Relaxed structures: Cu2CrInO4

In Cu2CrInO4, every Cu atom was replaced by Li, Ag or Au. Each began in the structure of Cu2CrInO4, and the atoms and the lattice relaxed within its symmetry.

Li2CrInO4 (C2/m), spin-polarized, unstable to distortion according to a learned potential, relaxed in r2SCAN:
{"group": "C2/m", "cell": {"a": 5.213, "b": 3.038, "c": 10.129, "beta": 98.27}, "sites": [["Cr", "2d", 0, 0.5, 0.5], ["In", "2a", 0, 0, 0], ["Li", "4i", 0.1077, 0, 0.2666], ["O", "4i", 0.1283, 0.5, 0.8726], ["O", "4i", 0.1943, 0, 0.6035]]}

Ag2CrInO4 (C2/m), spin-polarized, not the ground state, relaxed in r2SCAN:
{"group": "C2/m", "cell": {"a": 5.424, "b": 3.136, "c": 12.519, "beta": 90.09}, "sites": [["Ag", "4i", 0.1661, 0.5, 0.7413], ["Cr", "2c", 0, 0, 0.5], ["In", "2a", 0, 0, 0], ["O", "4i", 0.1662, 0.5, 0.9082], ["O", "4i", 0.1665, 0.5, 0.5748]]}

Au2CrInO4 (C2/m), spin-polarized, not the ground state, relaxed in r2SCAN:
{"group": "C2/m", "cell": {"a": 5.474, "b": 3.164, "c": 12.313, "beta": 90.08}, "sites": [["Au", "4i", 0.1662, 0.5, 0.7407], ["Cr", "2c", 0, 0, 0.5], ["In", "2a", 0, 0, 0], ["O", "4i", 0.1663, 0.5, 0.9087], ["O", "4i", 0.1664, 0.5, 0.5744]]}
